Relaxed structures: KLaRu2O6

In KLaRu2O6, every La atom was replaced by Sc or Bi. Each began in the structure of KLaRu2O6, and the atoms and the lattice relaxed within its symmetry.

KLaRu2O6 (P4/mmm), spin-polarized, unstable to distortion according to a learned potential, relaxed in PBE (SIESTA) (doubtful):
{"group": "P4/mmm", "cell": {"a": 4.005, "c": 7.774}, "sites": [["K", "1a", 0, 0, 0], ["La", "1b", 0, 0, 0.5], ["O", "1c", 0.5, 0.5, 0], ["O", "1d", 0.5, 0.5, 0.5], ["O", "4i", 0, 0.5, 0.2792], ["Ru", "2h", 0.5, 0.5, 0.2427]]}

KScRu2O6 (P4/mmm), unstable to distortion according to a learned potential, relaxed in PBE (SIESTA):
{"group": "P4/mmm", "cell": {"a": 3.959, "c": 7.541}, "sites": [["K", "1a", 0, 0, 0], ["O", "1c", 0.5, 0.5, 0], ["O", "1d", 0.5, 0.5, 0.5], ["O", "4i", 0, 0.5, 0.2994], ["Ru", "2h", 0.5, 0.5, 0.2494], ["Sc", "1b", 0, 0, 0.5]]}

KBiRu2O6 (P4/mmm), unstable to distortion according to a learned potential, relaxed in PBEsol (VASP):
{"group": "P4/mmm", "cell": {"a": 3.97, "c": 7.536}, "sites": [["Bi", "1b", 0, 0, 0.5], ["K", "1a", 0, 0, 0], ["O", "1c", 0.5, 0.5, 0], ["O", "1d", 0.5, 0.5, 0.5], ["O", "4i", 0, 0.5, 0.2843], ["Ru", "2h", 0.5, 0.5, 0.2454]]}

KBiRu2O6 (P4/mmm), unstable to distortion according to a learned potential, relaxed in PBE (SIESTA):
{"group": "P4/mmm", "cell": {"a": 4.03, "c": 7.669}, "sites": [["Bi", "1b", 0, 0, 0.5], ["K", "1a", 0, 0, 0], ["O", "1c", 0.5, 0.5, 0], ["O", "1d", 0.5, 0.5, 0.5], ["O", "4i", 0, 0.5, 0.2835], ["Ru", "2h", 0.5, 0.5, 0.2447]]}
